Crystal record: Ti2BGa (P63/mmc)

Ti2BGa was modelled from Ti2CGe (P63/mmc) by replacing C by B, then replacing Ge by Ga.

The geometry is from PBEsol (VASP, 520 eV cutoff) under symmetry constraints. Single-point runs followed with r2SCAN (GPAW). Values from the machine-learned potential PET-MAD-S 1.6 follow a separate relaxation.

Computing times, on virtual CPUs of a shared server
Method | k-points | One run
PBEsol (VASP) | 14×14×3 | not given
r2SCAN (GPAW) | 14×14×3 | 6.6 min on 2 CPUs
PET-MAD-S 1.6 | n/a | under 1 s on 1 CPU
One run is the wall time to compute the 8-atom cell from scratch, at fixed geometry with those k-points, plus any analysis of its bands, orbitals and charges, which differs between methods.

The density of states is a broadened average over interpolated bands, and can be 20% or more from the value at the Fermi level itself.

The crystal is hexagonal (P63/mmc). Its primitive cell in extended XYZ format, in Å:
8
Lattice="0 2.7081 1.5635 0 -2.7081 1.5635 13.5883 0 0" pbc="T T T"
B 6.794 0 0
B 0 0 0
Ti 8.008 0.903 1.564
Ti 5.581 -0.903 1.564
Ti 1.213 -0.903 1.564
Ti 12.375 0.903 1.564
Ga 3.397 0.903 1.564
Ga 10.191 -0.903 1.564

Property | Method and value
Formation energy (eV/atom) | PBEsol gives −0.438, PET-MAD-S 1.6 gives −0.467
Volume per atom (Å³) | PBEsol gives 14.38, PET-MAD-S 1.6 gives 14.52
Bulk modulus (GPa) | PET-MAD-S 1.6 gives 119
Density of states at E_F (states/eV per atom) | PBEsol gives 0.66, r2SCAN gives 0.55

It has no band gap in PBEsol, and the states at the Fermi level are mainly Ti d.

At 0 K, PET-MAD-S 1.6 finds it unstable, with imaginary vibration in a supercell of 32 atoms (down to 57i cm⁻¹).